Magnetic moments of TmFeAl (Amm2)

The starting structure is Materials Project mp-1216694.

Method
VASP relaxed the atoms and the lattice in PBE, with PBE PAW potentials (Al, Fe_pv, Tm_3), a 520 eV cutoff, Gaussian smearing of 0.1 eV and 3×6×6 k-points along the computed cell's own vectors. The spins are collinear and spin–orbit coupling is left out, so no moment has an orbital part. An atom's moment is the part within a sphere round it, so the atoms' moments needn't add up to the cell's. In a test, such moments on V to Ni lay typically 0.2 to 0.4 μB from measured ordered moments. In a test, a search of spin orders like the one below ended with antiparallel spins for three in four known antiferromagnets, and with parallel ones for seven in eight ferromagnets.

Computing times, on virtual CPUs of a shared Intel Xeon server
Method | k-points | Work | Runs | Total CPU time
PBE (VASP) | 3×6×6 | 1 cell of 12 atoms, relaxed | 6 | 11 h
A total includes any relaxation, mostly from another method's geometry, and further runs for band edges, spin states, other properties or references, whose cells and meshes can differ.

The 4f electrons of Tm are frozen in the core, as in Tm³⁺, so no computed moment includes theirs. By Hund's rules the free ion has 7 μB, from spin and orbit together, and a crystal's field can lower that. The PBE formation energy is against the pure elements, each relaxed by the same method, and has no fitted corrections. In a test on known compounds, such values lay typically 0.05 eV per atom from measured enthalpies, and over 0.18 in one case of ten. It doesn't show whether the crystal is stable against other compounds.

Structure
The crystal is orthorhombic (Amm2). Its 12-atom cell in fractional coordinates:
a, b, c = 8.618, 5.289, 5.289 Å; α, β, γ = 60.69°, 90°, 90°
Al 0.2331 0.9949 0.9949
Al 0.7669 0.9949 0.9949
Al 0.5 0.8348 0.3405
Al 0.5 0.3405 0.8348
Fe 0.5 0.8339 0.8339
Fe 0 0.1814 0.6406
Fe 0 0.6406 0.1814
Fe 0 0.1741 0.1741
Tm 0.3037 0.3336 0.3336
Tm 0.1757 0.669 0.669
Tm 0.8243 0.669 0.669
Tm 0.6963 0.3336 0.3336

Spin moments in μB, without the 4f electrons of Tm, in the same order of atoms:
PBE: −0.03 −0.03 −0.01 −0.01 1.99 1.82 1.82 1.95 −0.21 −0.35 −0.35 −0.21

Results
Property | Method and value
Net spin moment of the 12-atom cell, without the 4f electrons of Tm | PBE gives 6.20 μB
Formation energy | PBE gives −0.329 eV/atom
Volume | PBE gives 17.52 Å³ per atom

In PBE the state given has antiparallel spins that don't cancel, and no gap or one of under 0.1 eV. Its spins started with sizes of 3 μB on Fe. The crystal was first relaxed from a start with parallel spins, and two other patterns of signs were then tried at that geometry. The first state is the one given. The nearest other had antiparallel spins that cancel, and lay 8 meV per atom of Fe above it. So small a difference leaves the true order open. The relaxation kept the symmetry of the atoms and their starting spins. Any distortions of under 0.02 Å were then averaged out.